Computed properties of La2MoSbTe2 (P-4m2)

The starting structure is that of LaSbTe (P4/nmm), with 1/2 of the Sb replaced by Mo in one ordered arrangement.

Method
VASP relaxed the cell in PBE, with PBE PAW potentials (Mo_sv, Sb, Te, La), a 450 eV cutoff, Gaussian smearing of 0.1 eV. A copy was also relaxed with the machine-learned potential MACE-MPA-0.

Computing times, on virtual CPUs of a shared server
Method | k-points | One run
PBE (VASP) | 9×9×4 | 6 min on 1 CPU
MACE-MPA-0 | n/a | under 1 s on 1 CPU
One run is the wall time to compute the 6-atom cell from scratch, at fixed geometry with those k-points, plus any analysis of its bands, orbitals and charges, which differs between methods.

A machine-learned potential finds that this structure, once disturbed, distorts and gains at least 182 meV per atom. The density of states is a broadened average over interpolated bands, and can be 20% or more from the value at the Fermi level itself.

Properties
Formation energy (eV/atom): PBE gives −0.613, MACE-MPA-0 gives −0.720
Volume per atom (Å³): PBE gives 29.41, MACE-MPA-0 gives 30.15
Density of states at E_F (states/eV per atom): PBE gives 0.99

It has no band gap in PBE, and the states at the Fermi level are mainly Mo d. PBE in the program GPAW has no result, as it didn't converge within the allowed steps. LDA in the program GPAW has no result, as it didn't converge within the allowed steps.

Stability
At 0 K, MACE-MPA-0 finds almost no stiffness against one strain.

Structure
{"space_group": "P-4m2 (No. 115)", "abc_angstrom": [4.157, 4.157, 10.21], "angles": [90, 90, 90], "sites": [["Mo", "1b", 0.5, 0.5, 0], ["Sb", "1a", 0, 0, 0], ["Te", "2g", 0, 0.5, 0.3847], ["La", "2g", 0.5, 0, 0.2661]]}